Crystal record: Sr2CaAg3 (P-3m1)

The starting structure is a calculated one from the Alexandria database (agm005715608).

How was it computed?
r2SCAN: meta-GGA DFT (our DFT code), gave the structure
HSE06: hybrid DFT (our DFT code), at the r2SCAN geometry
PBEsol: plane-wave DFT (our DFT code), relaxed for itself

Computing times, on virtual CPUs of a shared AMD EPYC server
Method | k-points | One run
r2SCAN (our DFT code) | 7×7×3 | 65 s on 1 CPU
r2SCAN (VASP) | 7×7×3 | not given
PBEsol (our DFT code) | 7×7×3 | 45 s on 1 CPU
r2SCAN+SOC (our DFT code) | 7×7×3 | 76 s on 2 CPUs
HSE06 (our DFT code) | 7×7×3 | 48 s on 12 CPUs
One run is the wall time to compute the 12-atom cell from scratch, at fixed geometry with those k-points, plus any analysis of its bands, orbitals and charges, which differs between methods.

HSE06 tends to make a metal's bands too wide and its moments too large, so a GGA is often nearer to measurement. The density of states is a broadened average over interpolated bands, and can be 20% or more from the value at the Fermi level itself.

What does the calculation predict?
Formation energy (eV/atom): r2SCAN gives −0.240, PBEsol gives −0.238
Volume per atom (Å³): r2SCAN gives 28.13, PBEsol gives 26.95
Bulk modulus (GPa): PBEsol gives 36
Density of states within 0.4 eV of E_F (states/eV per atom): r2SCAN gives 0.69, HSE06 gives 0.63, PBEsol gives 0.69
Shear modulus (GPa): PBEsol gives 17
Debye temperature from elasticity (K): PBEsol gives 194

It has no band gap in r2SCAN. It has none in HSE06 either.

What is known of its stability?
At 0 K, PBEsol finds no imaginary vibration at the zone centre.

Where are the atoms?
The crystal is trigonal (P-3m1). Its primitive cell in fractional coordinates:
a, b, c = 5.423, 5.423, 13.255 Å; α, β, γ = 90°, 90°, 120°
Ca 0.3333 0.6667 0.6643
Ca 0.6667 0.3333 0.3357
Sr 0 0 0
Sr 0 0 0.5
Sr 0.3333 0.6667 0.1711
Sr 0.6667 0.3333 0.8289
Ag 0 0 0.2554
Ag 0 0 0.7446
Ag 0.3333 0.6667 0.4174
Ag 0.6667 0.3333 0.5826
Ag 0.3333 0.6667 0.91
Ag 0.6667 0.3333 0.09